Relaxed structures: Li2ZrO3

Films of Li2ZrO3 were cut with (010) or (100) faces. Each has the bulk's composition, and bare surfaces. Indices refer to the conventional cell of the ordered crystal (Cmmm). The in-plane lattice was held at the bulk's, and all atoms relaxed.

The (010) surface of Li2ZrO3 (Cmmm), 9.5 Å film, relaxed in LDA (SIESTA):
12
Lattice="3.1924 0 0 0 4.1744 0 0 0 20.6973" pbc="T T F"
O 0 0 6.648
Li 0 2.087 6.64
O 1.596 2.087 7.941
Zr 1.596 0 7.962
O 0 0 9.33
Li 0 2.087 9.483
Li 0 0 11.215
O 0 2.087 11.368
Zr 1.596 2.087 12.735
O 1.596 0 12.756
O 0 2.087 14.05
Li 0 0 14.058

The (100) surface of Li2ZrO3 (Cmmm), 10.5 Å film, relaxed in HSE06 (VASP):
30
Lattice="9.5041 0 0 0 3.2203 0 0 0 21.3986" pbc="T T F"
O 1.314 0 6.407
O 8.19 0 6.407
Li 3.437 0 6.495
Li 6.067 0 6.495
O 4.752 1.61 6.549
Zr 0 1.61 6.588
Li 1.576 0 8.621
O 3.394 0 8.608
O 6.11 0 8.608
Li 7.928 0 8.621
O 0 1.61 8.573
Zr 4.752 1.61 8.55
O 1.326 0 10.699
Li 3.366 0 10.699
Li 6.138 0 10.699
O 8.179 0 10.699
Zr 0 1.61 10.699
O 4.752 1.61 10.699
Li 1.576 0 12.778
O 3.394 0 12.79
O 6.11 0 12.79
Li 7.928 0 12.778
O 0 1.61 12.825
Zr 4.752 1.61 12.848
Zr 0 1.61 14.811
O 4.752 1.61 14.85
Li 3.437 0 14.903
Li 6.067 0 14.903
O 1.314 0 14.991
O 8.19 0 14.991

The (100) surface of Li2ZrO3 (Cmmm), 10.5 Å film, relaxed in PBEsol (VASP):
30
Lattice="9.4914 0 0 0 3.2111 0 0 0 21.3986" pbc="T T F"
O 1.321 0 6.402
O 8.171 0 6.402
Li 3.432 0 6.493
Li 6.06 0 6.493
O 4.746 1.606 6.538
Zr 0 1.606 6.583
Zr 4.746 1.606 8.546
Li 1.559 0 8.612
O 3.383 0 8.604
O 6.108 0 8.604
Li 7.932 0 8.612
O 0 1.606 8.572
O 1.331 0 10.699
Li 3.369 0 10.699
Li 6.123 0 10.699
O 8.16 0 10.699
Zr 0 1.606 10.699
O 4.746 1.606 10.699
Li 1.559 0 12.786
O 3.383 0 12.795
O 6.108 0 12.795
Li 7.932 0 12.786
O 0 1.606 12.827
Zr 4.746 1.606 12.852
Zr 0 1.606 14.815
Li 3.432 0 14.905
Li 6.06 0 14.905
O 4.746 1.606 14.86
O 1.321 0 14.997
O 8.171 0 14.997

The (100) surface of Li2ZrO3 (Cmmm), 10.5 Å film, relaxed in r2SCAN (VASP):
30
Lattice="9.5002 0 0 0 3.2251 0 0 0 21.3986" pbc="T T F"
O 1.325 0 6.398
O 8.175 0 6.398
Li 3.437 0 6.478
Li 6.064 0 6.478
O 4.75 1.613 6.53
Zr 0 1.613 6.574
Zr 4.75 1.613 8.541
Li 1.568 0 8.62
O 3.386 0 8.6
O 6.114 0 8.6
Li 7.932 0 8.62
O 0 1.613 8.568
O 1.335 0 10.699
Li 3.369 0 10.699
Li 6.131 0 10.699
O 8.165 0 10.699
Zr 0 1.613 10.699
O 4.75 1.613 10.699
Li 1.568 0 12.779
O 3.386 0 12.798
O 6.114 0 12.798
Li 7.932 0 12.779
O 0 1.613 12.83
Zr 4.75 1.613 12.858
Zr 0 1.613 14.825
Li 3.437 0 14.921
Li 6.064 0 14.921
O 4.75 1.613 14.869
O 1.325 0 15.001
O 8.175 0 15.001

The (100) surface of Li2ZrO3 (Cmmm), 10.5 Å film, relaxed in LDA (SIESTA):
30
Lattice="9.3918 0 0 0 3.1924 0 0 0 21.3986" pbc="T T F"
O 1.314 0 6.436
O 8.078 0 6.436
Li 3.383 0 6.509
Li 6.009 0 6.509
Zr 0 1.596 6.604
O 4.696 1.596 6.562
Li 1.537 0 8.626
O 3.341 0 8.621
O 6.05 0 8.621
Li 7.854 0 8.626
O 0 1.596 8.586
Zr 4.696 1.596 8.564
O 1.324 0 10.699
Li 3.324 0 10.699
Li 6.068 0 10.699
O 8.067 0 10.699
Zr 0 1.596 10.699
O 4.696 1.596 10.699
Li 1.537 0 12.773
O 3.341 0 12.777
O 6.05 0 12.777
Li 7.854 0 12.773
O 0 1.596 12.812
Zr 4.696 1.596 12.835
Zr 0 1.596 14.794
O 4.696 1.596 14.836
Li 3.383 0 14.889
Li 6.009 0 14.889
O 1.314 0 14.963
O 8.078 0 14.963
